Computed properties of PtAuAl (Cmme)

PtAuAl was built from Au2Al (I4/mmm) by making a 2 + 2 superlattice of Au and Pt (110) planes.

Method
Structure relaxed by r2SCAN in a DFT program. Relaxed separately: the hybrid HSE06 and the machine-learned potential PET-OMat-S.

Computing times, on virtual CPUs of a shared AMD EPYC server
Method | k-points | One run
r2SCAN | 8×8×4 | 1.8 min on 1 CPU
HSE06 | 8×8×4 | 2.1 min on 8 CPUs
PET-OMat-S | n/a | under 1 s on 1 CPU
One run is the wall time to compute the 12-atom cell from scratch, at fixed geometry with those k-points, plus any analysis of its bands, orbitals and charges, which differs between methods.

The cell's proportions changed by 29% as it relaxed. HSE06 tends to make a metal's bands too wide and its moments too large, so a GGA is often nearer to measurement. The density of states is a broadened average over interpolated bands, and can be 20% or more from the value at the Fermi level itself.

Structure
The crystal is orthorhombic (Cmme). Its primitive cell in POSCAR format:
PtAuAl
1.0
4.2399 0 0
-2.1199 5.1598 0
0 0 8.5144
Al Pt Au
4 4 4
Direct
0 0 0.0079
0 0 0.4931
0.5 0 0.2421
0.5 0 0.7569
0.3555 0.711 0.0019
0.8555 0.711 0.2481
0.6445 0.289 0.0019
0.1445 0.289 0.2481
0.3471 0.6943 0.495
0.8471 0.6943 0.755
0.6529 0.3057 0.495
0.1529 0.3057 0.755

Stability
At 0 K, PBEsol in a DFT program finds no imaginary vibration at the zone centre.

Properties
Formation energy (eV/atom): r2SCAN gives −0.579, HSE06 gives −0.649, PET-OMat-S gives −0.555
Volume per atom (Å³): r2SCAN gives 15.52, HSE06 gives 15.50, PET-OMat-S gives 15.86
Bulk modulus (GPa): r2SCAN gives 171, HSE06 gives 168, PET-OMat-S gives 150
Density of states within 0.4 eV of E_F (states/eV per atom): r2SCAN gives 0.26, HSE06 gives 0.22
Shear modulus (GPa): r2SCAN gives 30, HSE06 gives 30, PET-OMat-S gives 28
Debye temperature from elasticity (K): r2SCAN gives 192, HSE06 gives 193, PET-OMat-S gives 186

It has no band gap in r2SCAN. It has none in HSE06 either. The force field EAM has no result, as it relaxes the crystal to another structure.